Crystal record: CoRhAl3 (P3m1)

CoRhAl3 was built from CoCuAl3 (P3m1; itself made from Pt2Al3 by substitution) by replacing Cu by Rh.

Method
The geometry is from PBEsol (420 eV cutoff) under symmetry constraints. Values from the machine-learned potential MACE-MPA-0 follow a separate relaxation.

Computing times, on virtual CPUs of a shared Intel Xeon (Granite Rapids) server
Method | k-points | Work | Runs | Total CPU time
PBEsol | 10×10×8 | 4 cells of 5 atoms, relaxed, some with phonons, elastic constants, plasma energy and resistivity | 158 | 23 h
r2SCAN | 10×10×8 | 4 cells of 5 atoms, relaxed, some with phonons, elastic constants and plasma energy | 91 | 5.9 h
MACE-MPA-0 | n/a | 4 cells of 5 atoms, relaxed, some with phonons and elastic constants | 136 | 1.1 min
This crystal was computed as one of a series. A total includes any relaxation, mostly from another method's geometry, and further runs for band edges, spin states, other properties or references, whose cells and meshes can differ.

The properties listed below are for a state with no moment on Co. The plasma energy is the unscreened one, from the bands' slopes on the Fermi surface, which was sampled on a fine grid of its own, and not on the k-mesh. It is not the plasmon's energy, which is shifted by transitions between bands. Among metals that have been measured, Drude fits to optical data mostly come within 10% of such values for simple and noble metals. They are up to about 40% lower for transition metals and their compounds, and lower still for strongly correlated ones. The mean over directions is a root mean square. The resistivity is only the part that phonons cause in a perfect, ordered crystal, by the Boltzmann equation with harmonic phonons and no thermal expansion. In tests, half of 39 compounds measured 1.2 to 2 times PBEsol's, in part from their defects. A third measured more, carbides often several times as much, and a few somewhat less. The mean over directions is the inverse of the mean conductivity, and is near a polycrystal's value.

Structure
The crystal is trigonal (P3m1). Its primitive cell in POSCAR format:
CoRhAl3
1.0
4.0722 0 0
-2.0361 3.5266 0
0 0 4.9716
Al Co Rh
3 1 1
Direct
0 0 0.9795
0.3333 0.6667 0.6506
0.6667 0.3333 0.3636
0.6667 0.3333 0.855
0.3333 0.6667 0.1513

Properties
Formation energy (eV/atom): PBEsol gives −0.617, MACE-MPA-0 gives −0.648
Volume per atom (Å³): PBEsol gives 14.28, MACE-MPA-0 gives 14.72
Resistivity from phonons at 300 K (mean over directions), in μΩ cm: PBEsol gives 19.32
Drude plasma energy (mean over directions), in eV: PBEsol gives 5.15

It has no band gap in PBEsol, and the states at the Fermi level are mainly Co d and Al p.

Stability
At 0 K, PBEsol finds no imaginary vibration in a supercell of 135 atoms.